Relaxed structures: FeAl3Si2

The amount of Zn in FeAl3Si2 was varied, by putting it in place of one Fe atom in cells of 48 and 24 atoms. In each cell the atoms and the lattice relaxed.

FeAl3Si2 (Pbcn), relaxed in HSEsol:
{"group": "Pbcn", "cell": {"a": 5.971, "b": 5.97, "c": 9.326}, "sites": [["Al", "4a", 0, 0, 0], ["Al", "8d", 0.1384, 0.3696, 0.8654], ["Fe", "4c", 0, 0.0143, 0.75], ["Si", "8d", 0.1664, 0.3229, 0.156]]}

Zn substituting for Fe in FeAl3Si2 (Pbcn), 12.5% Zn, relaxed in r2SCAN:
{"group": "C2", "cell": {"a": 12.045, "b": 12.042, "c": 11.292, "beta": 122.17}, "sites": [["Al", "4c", 0.0126, 0.3173, 0.8832], ["Al", "4c", 0.0146, 0.8079, 0.8876], ["Al", "4c", 0.1215, 0.8748, 0.7465], ["Al", "4c", 0.1217, 0.3736, 0.7459], ["Al", "4c", 0.1227, 0.6253, 0.2499], ["Al", "4c", 0.1236, 0.5573, 0.8877], ["Al", "4c", 0.1257, 0.125, 0.2574], ["Al", "4c", 0.1264, 0.6924, 0.6093], ["Al", "4c", 0.1274, 0.1907, 0.6136], ["Al", "4c", 0.1291, 0.0574, 0.8802], ["Al", "4c", 0.2314, 0.4426, 0.6082], ["Al", "4c", 0.2366, 0.9413, 0.6132], ["Fe", "2a", 0, 0.63, 0], ["Fe", "2b", 0, 0.3684, 0.5], ["Fe", "2b", 0, 0.869, 0.5], ["Fe", "4c", 0.2489, 0.6192, 0.4973], ["Fe", "4c", 0.2497, 0.3804, 0.9997], ["Si", "4c", 0.0306, 0.5403, 0.4023], ["Si", "4c", 0.0341, 0.039, 0.4079], ["Si", "4c", 0.1209, 0.7903, 0.4023], ["Si", "4c", 0.124, 0.2899, 0.4088], ["Si", "4c", 0.1328, 0.4624, 0.0998], ["Si", "4c", 0.1427, 0.9483, 0.1111], ["Si", "4c", 0.2153, 0.7122, 0.1011], ["Si", "4c", 0.2298, 0.2148, 0.1019], ["Zn", "2a", 0, 0.1279, 0]]}

Zn substituting for Fe in FeAl3Si2 (Pbcn), 12.5% Zn, relaxed in PBEsol:
{"group": "C2", "cell": {"a": 12.007, "b": 12.011, "c": 11.298, "beta": 122.08}, "sites": [["Al", "4c", 0.0114, 0.5607, 0.3839], ["Al", "4c", 0.015, 0.059, 0.3884], ["Al", "4c", 0.1233, 0.8103, 0.384], ["Al", "4c", 0.1235, 0.3088, 0.3896], ["Al", "4c", 0.1237, 0.3764, 0.746], ["Al", "4c", 0.1248, 0.8751, 0.7465], ["Al", "4c", 0.127, 0.6249, 0.2497], ["Al", "4c", 0.1275, 0.4409, 0.1148], ["Al", "4c", 0.13, 0.9314, 0.1202], ["Al", "4c", 0.1321, 0.125, 0.2575], ["Al", "4c", 0.2386, 0.6915, 0.1148], ["Al", "4c", 0.2491, 0.6913, 0.8775], ["Fe", "2a", 0, 0.6187, 0], ["Fe", "2b", 0, 0.3828, 0.5], ["Fe", "2b", 0, 0.8825, 0.5], ["Fe", "4c", 0.2481, 0.6321, 0.4969], ["Fe", "4c", 0.25, 0.3683, 0.9997], ["Si", "4c", 0.0331, 0.299, 0.8917], ["Si", "4c", 0.0348, 0.7861, 0.9023], ["Si", "4c", 0.1147, 0.5363, 0.9006], ["Si", "4c", 0.1261, 0.7128, 0.5902], ["Si", "4c", 0.1273, 0.0335, 0.8996], ["Si", "4c", 0.1286, 0.2114, 0.5965], ["Si", "4c", 0.2134, 0.4618, 0.5898], ["Si", "4c", 0.2172, 0.9613, 0.5966], ["Zn", "2a", 0, 0.1202, 0]]}

Zn substituting for Fe in FeAl3Si2 (Pbcn), 12.5% Zn, relaxed in HSE06:
{"group": "C2", "cell": {"a": 12.003, "b": 12.009, "c": 11.279, "beta": 122.14}, "sites": [["Al", "4c", 0.0117, 0.0688, 0.3813], ["Al", "4c", 0.0139, 0.5583, 0.3865], ["Al", "4c", 0.1216, 0.6241, 0.2461], ["Al", "4c", 0.122, 0.1237, 0.2453], ["Al", "4c", 0.1224, 0.3753, 0.7496], ["Al", "4c", 0.1238, 0.3079, 0.3869], ["Al", "4c", 0.1256, 0.8754, 0.7591], ["Al", "4c", 0.1266, 0.4418, 0.1098], ["Al", "4c", 0.1278, 0.9402, 0.1149], ["Al", "4c", 0.1293, 0.8074, 0.3782], ["Al", "4c", 0.2319, 0.1924, 0.1087], ["Al", "4c", 0.2379, 0.6907, 0.1147], ["Fe", "2a", 0, 0.1179, 0], ["Fe", "2a", 0, 0.6183, 0], ["Fe", "2b", 0, 0.3806, 0.5], ["Fe", "4c", 0.2487, 0.3686, 0.9967], ["Fe", "4c", 0.2498, 0.1311, 0.4996], ["Si", "4c", 0.0312, 0.2892, 0.9023], ["Si", "4c", 0.0352, 0.7875, 0.9092], ["Si", "4c", 0.1202, 0.5391, 0.9023], ["Si", "4c", 0.1238, 0.039, 0.9101], ["Si", "4c", 0.1329, 0.2137, 0.5989], ["Si", "4c", 0.1427, 0.6989, 0.6107], ["Si", "4c", 0.2142, 0.4635, 0.6006], ["Si", "4c", 0.2287, 0.9658, 0.6008], ["Zn", "2b", 0, 0.8787, 0.5]]}

Zn substituting for Fe in FeAl3Si2 (Pbcn), 12.5% Zn, relaxed in HSEsol:
{"group": "C2", "cell": {"a": 11.933, "b": 11.937, "c": 11.222, "beta": 122.11}, "sites": [["Al", "4c", 0.0112, 0.0689, 0.3809], ["Al", "4c", 0.0136, 0.5587, 0.3861], ["Al", "4c", 0.1216, 0.6243, 0.2461], ["Al", "4c", 0.122, 0.1234, 0.2454], ["Al", "4c", 0.1224, 0.3753, 0.7497], ["Al", "4c", 0.1239, 0.3081, 0.3864], ["Al", "4c", 0.1258, 0.8753, 0.759], ["Al", "4c", 0.1265, 0.4416, 0.1102], ["Al", "4c", 0.1277, 0.9397, 0.1152], ["Al", "4c", 0.1291, 0.8076, 0.3782], ["Al", "4c", 0.2323, 0.192, 0.1091], ["Al", "4c", 0.2384, 0.6904, 0.1151], ["Fe", "2a", 0, 0.1176, 0], ["Fe", "2a", 0, 0.618, 0], ["Fe", "2b", 0, 0.381, 0.5], ["Fe", "4c", 0.2488, 0.3683, 0.9968], ["Fe", "4c", 0.2497, 0.1314, 0.4995], ["Si", "4c", 0.0317, 0.2887, 0.9027], ["Si", "4c", 0.0358, 0.7869, 0.9094], ["Si", "4c", 0.1203, 0.5388, 0.9029], ["Si", "4c", 0.1235, 0.0384, 0.9103], ["Si", "4c", 0.1329, 0.2142, 0.5983], ["Si", "4c", 0.1427, 0.6998, 0.6099], ["Si", "4c", 0.2138, 0.4638, 0.6001], ["Si", "4c", 0.228, 0.9664, 0.6003], ["Zn", "2b", 0, 0.8792, 0.5]]}

Zn substituting for Fe in FeAl3Si2 (Pbcn), 25% Zn, relaxed in r2SCAN:
24
Lattice="0 -6.0108 0 -6.0212 0 -0.0093 -0.015 0 -9.7355" pbc="T T T"
Al -3.76 -0.839 -8.471
Si -2.126 -4.914 -8.357
Al -5.158 -3.714 -8.43
Si -1.085 -2.119 -8.435
Zn -0.011 -5.993 -7.302
Fe -3.022 -2.953 -7.306
Si -3.918 -4.914 -6.255
Al -0.886 -3.714 -6.182
Si -4.958 -2.119 -6.177
Al -2.284 -0.839 -6.142
Al -0.064 -6.005 -4.803
Al -2.977 -3.02 -4.79
Al -3.888 -5.199 -3.502
Al -5.148 -2.196 -3.492
Si -2.083 -1.013 -3.351
Si -0.956 -4.006 -3.348
Fe -3.014 -3.08 -2.439
Fe -0.004 -0.067 -2.434
Si -5.073 -4.006 -1.529
Si -3.946 -1.013 -1.526
Al -2.141 -5.199 -1.375
Al -0.881 -2.196 -1.386
Al -5.965 -6.005 -0.074
Al -3.052 -3.02 -0.087

Zn substituting for Fe in FeAl3Si2 (Pbcn), 25% Zn, relaxed in PBEsol:
24
Lattice="0 -5.9975 0 -6.0017 0 0 0.0002 0 -9.7475" pbc="T T T"
Al -5.138 -3.689 -8.467
Al -3.72 -0.819 -8.502
Si -1.069 -2.08 -8.41
Si -2.091 -4.883 -8.344
Zn 0 -5.955 -7.311
Fe -3.001 -2.926 -7.311
Si -3.911 -4.883 -6.278
Al -0.864 -3.689 -6.154
Si -4.933 -2.08 -6.212
Al -2.281 -0.819 -6.119
Al -0.062 -5.996 -4.809
Al -2.97 -3.013 -4.792
Al -3.858 -5.209 -3.527
Al -5.147 -2.212 -3.513
Si -0.963 -4.02 -3.338
Si -2.058 -1.034 -3.336
Fe -3.001 -3.092 -2.437
Fe 0 -0.085 -2.437
Si -5.038 -4.02 -1.536
Si -3.943 -1.034 -1.537
Al -0.855 -2.212 -1.361
Al -2.143 -5.209 -1.347
Al -5.94 -5.996 -0.065
Al -3.031 -3.013 -0.081

Zn substituting for Fe in FeAl3Si2 (Pbcn), 25% Zn, relaxed in HSE06:
24
Lattice="0 -5.9927 0 -5.9985 0 -0.0006 -0.0009 0 -9.7548" pbc="T T T"
Al -5.115 -3.691 -8.462
Al -3.715 -0.84 -8.503
Si -2.103 -4.888 -8.361
Si -1.066 -2.108 -8.441
Zn -0.001 -5.969 -7.316
Fe -3 -2.936 -7.316
Si -3.897 -4.888 -6.272
Al -0.884 -3.691 -6.171
Si -4.934 -2.108 -6.192
Al -2.285 -0.84 -6.13
Al -0.072 -5.985 -4.797
Al -2.972 -3.016 -4.783
Al -3.869 -5.189 -3.509
Al -5.131 -2.192 -3.497
Si -0.958 -4.001 -3.351
Si -2.068 -1.021 -3.352
Fe -2.999 -3.072 -2.439
Fe 0 -0.069 -2.439
Si -5.04 -4.001 -1.527
Si -3.93 -1.021 -1.526
Al -2.13 -5.189 -1.369
Al -0.868 -2.192 -1.381
Al -5.927 -5.985 -0.081
Al -3.027 -3.016 -0.095

Zn substituting for Fe in FeAl3Si2 (Pbcn), 25% Zn, relaxed in HSEsol:
24
Lattice="0 -5.9578 0 -5.9629 0 -0.0011 -0.0016 0 -9.7052" pbc="T T T"
Al -3.697 -0.833 -8.458
Al -5.088 -3.669 -8.421
Si -1.063 -2.088 -8.389
Si -2.088 -4.855 -8.313
Zn -0.001 -5.928 -7.279
Fe -2.983 -2.916 -7.279
Si -3.877 -4.855 -6.245
Si -4.902 -2.088 -6.17
Al -0.877 -3.669 -6.137
Al -2.268 -0.833 -6.101
Al -0.069 -5.952 -4.774
Al -2.954 -2.996 -4.759
Al -3.844 -5.16 -3.495
Al -5.103 -2.182 -3.483
Si -0.956 -3.983 -3.33
Si -2.051 -1.02 -3.331
Fe -2.982 -3.058 -2.427
Fe 0 -0.072 -2.426
Si -5.007 -3.983 -1.523
Si -3.912 -1.02 -1.523
Al -2.12 -5.16 -1.358
Al -0.861 -2.182 -1.371
Al -5.895 -5.952 -0.079
Al -3.01 -2.996 -0.095
